Crystal record: CsRbMgCdSb2 (Pm)

This crystal was built from CsRbMg2Sb2 (P4mm) by making a 2 + 2 superlattice of Mg and Cd (100) planes.

r2SCAN: meta-GGA DFT, gave the structure
HSE06: hybrid DFT, relaxed for itself
PBEsol: plane-wave DFT, relaxed for itself

Computing times, on virtual CPUs of a shared AMD EPYC server
Method | k-points | One run
r2SCAN | 5×3×3 | 2.3 min on 1 CPU
PBEsol | 5×3×3 | 79 s on 1 CPU
HSE06 | 5×3×3 | 1.9 min on 4 CPUs
One run is the wall time to compute the 12-atom cell from scratch, at fixed geometry with those k-points, plus any analysis of its bands, orbitals and charges, which differs between methods.

Spin-orbit coupling is left out of the properties listed below, though the crystal holds Sb.

data_CsRbMgCdSb2
_symmetry_space_group_name_H-M 'Pm'
_symmetry_Int_Tables_number 6
_cell_length_a 8.877
_cell_length_b 4.92
_cell_length_c 9.838
_cell_angle_alpha 90
_cell_angle_beta 90.02
_cell_angle_gamma 90
loop_
_atom_site_label
_atom_site_fract_x
_atom_site_fract_y
_atom_site_fract_z
Cd1 0.3559 0 0.2466
Mg1 0.3525 0 0.75
Mg2 0.3561 0.5 0.9991
Cd2 0.3529 0.5 0.504
Rb1 0.6859 0.5 0.2521
Rb2 0.6975 0.5 0.7474
Sb1 0.5403 0 0.9953
Sb2 0.5422 0 0.5021
Sb3 0.1701 0.5 0.2485
Sb4 0.1697 0.5 0.7541
Cs1 0.9931 0 0.0031
Cs2 0.0009 0 0.4976

Property | r2SCAN | HSE06 | PBEsol
Band gap (eV) | 0.55 | 0.77 | 0.23
Formation energy (eV/atom) | −0.630 | −0.578 | −0.497
Volume per atom (Å³) | 35.80 | 35.90 | 34.38
Bulk modulus (GPa) | 20 | 18 | 20
Harmonic-mean electron mass (m_e) | 0.242 | 0.230 | n/a
Harmonic-mean hole mass (m_e) | 0.44 | 0.41 | n/a

In r2SCAN the gap is indirect; the valence edge is mainly Sb p; the conduction edge is mainly Cd s and Mg s.

At 0 K, PBEsol finds no imaginary vibration at the zone centre.